Relaxed structures: HfTiO4

Films of HfTiO4 with (100) faces were cut to different thicknesses. Each has the bulk's composition, and bare surfaces. Indices refer to the conventional cell of the ordered crystal (Pmma). The in-plane lattice was held at the bulk's, and all atoms relaxed.

HfTiO4 (Pmma), relaxed in r2SCAN (VASP):
{"group": "Pmma", "cell": {"a": 3.894, "b": 3.882, "c": 10.037}, "sites": [["Hf", "2f", 0.25, 0.5, 0.3655], ["O", "2e", 0.25, 0, 0.3121], ["O", "2e", 0.25, 0, 0.9203], ["O", "2f", 0.25, 0.5, 0.1528], ["O", "2f", 0.25, 0.5, 0.5792], ["Ti", "2e", 0.25, 0, 0.1143]]}

The (100) surface of HfTiO4 (Pmma), 3.9 Å film, relaxed in r2SCAN (VASP):
12
Lattice="3.8818 0 0 0 10.0372 0 0 0 14.9424" pbc="T T F"
O 0 9.753 6.268
O 0 3.193 6.363
O 1.941 5.689 6.369
Hf 1.941 3.734 6.765
Ti 0 1.283 7.119
O 1.941 1.664 7.132
O 1.941 8.373 7.81
Ti 0 8.754 7.823
Hf 1.941 6.303 8.177
O 1.941 4.348 8.573
O 0 6.845 8.579
O 0 0.284 8.674

The (100) surface of HfTiO4 (Pmma), 5.8 Å film, relaxed in r2SCAN (VASP):
18
Lattice="3.8818 0 0 0 10.0372 0 0 0 16.8848" pbc="T T F"
O 0 3.211 6.062
O 1.941 1.481 6.258
Ti 0 1.147 6.589
Hf 1.941 3.647 6.554
O 0 9.427 6.564
O 1.941 5.581 6.753
O 0 1.091 8.442
O 1.941 3.359 8.442
Hf 1.941 6.561 8.442
O 0 7.076 8.442
O 1.941 8.661 8.442
Ti 0 8.988 8.442
O 1.941 5.581 10.132
Ti 0 1.147 10.295
Hf 1.941 3.647 10.331
O 0 9.427 10.321
O 1.941 1.481 10.627
O 0 3.211 10.823

The (100) surface of HfTiO4 (Pmma), 7.8 Å film, relaxed in r2SCAN (VASP):
24
Lattice="3.8818 0 0 0 10.0372 0 0 0 18.8272" pbc="T T F"
O 0 3.211 6.211
O 1.941 5.659 6.408
O 0 9.457 6.515
O 1.941 1.571 6.553
Hf 1.941 3.729 6.604
Ti 0 1.2 6.783
Hf 1.941 6.341 8.255
O 0 6.887 8.309
O 1.941 8.474 8.313
Ti 0 8.851 8.267
O 1.941 4.144 8.505
O 0 0.875 8.55
O 1.941 5.894 10.323
O 0 9.162 10.277
O 1.941 1.563 10.514
O 0 3.15 10.518
Ti 0 1.186 10.56
Hf 1.941 3.696 10.572
Ti 0 8.837 12.044
Hf 1.941 6.308 12.224
O 0 0.581 12.312
O 1.941 8.466 12.274
O 1.941 4.378 12.419
O 0 6.827 12.616
